Relaxed structures: Ga3AlP3As

In Ga3AlP3As, one Al atom in 4 was replaced by In or Pb. All runs used one cell of 32 atoms, in which the atoms and the lattice relaxed.

In substituting for Al in Ga3AlP3As (Amm2), 1 in 4, relaxed in PBE (VASP):
{"group": "Cmm2", "cell": {"a": 7.908, "b": 15.824, "c": 11.178}, "sites": [["Al", "2b", 0, 0.5, 0.5055], ["Al", "4e", 0, 0.2484, 0.0053], ["As", "4c", 0.25, 0.25, 0.8781], ["As", "4d", 0.2371, 0.5, 0.3677], ["Ga", "2a", 0, 0, 0.9999], ["Ga", "2b", 0, 0.5, 0.9987], ["Ga", "4e", 0, 0.252, 0.4999], ["Ga", "8f", 0.248, 0.3715, 0.2456], ["Ga", "8f", 0.2483, 0.3762, 0.75], ["In", "2a", 0, 0, 0.5045], ["P", "4c", 0.25, 0.25, 0.3748], ["P", "4d", 0.2495, 0, 0.8747], ["P", "4e", 0, 0.1246, 0.1254], ["P", "4e", 0, 0.1322, 0.6319], ["P", "4e", 0, 0.3737, 0.1217], ["P", "4e", 0, 0.3761, 0.6252]]}

Pb substituting for Al in Ga3AlP3As (Amm2), 1 in 4, relaxed in PBE (VASP):
{"group": "Cmm2", "cell": {"a": 7.958, "b": 15.872, "c": 11.234}, "sites": [["Al", "2b", 0, 0.5, 0.5144], ["Al", "4e", 0, 0.2467, 0.0046], ["As", "4c", 0.25, 0.25, 0.8789], ["As", "4d", 0.2114, 0.5, 0.3603], ["Ga", "2a", 0, 0, 0.0011], ["Ga", "2b", 0, 0.5, 0.9984], ["Ga", "4e", 0, 0.2523, 0.5009], ["Ga", "8f", 0.2449, 0.3696, 0.2436], ["Ga", "8f", 0.2483, 0.3763, 0.7517], ["P", "4c", 0.25, 0.25, 0.3761], ["P", "4d", 0.2489, 0, 0.8761], ["P", "4e", 0, 0.1241, 0.1273], ["P", "4e", 0, 0.1345, 0.6356], ["P", "4e", 0, 0.372, 0.1188], ["P", "4e", 0, 0.3754, 0.6282], ["Pb", "2a", 0, 0, 0.491]]}
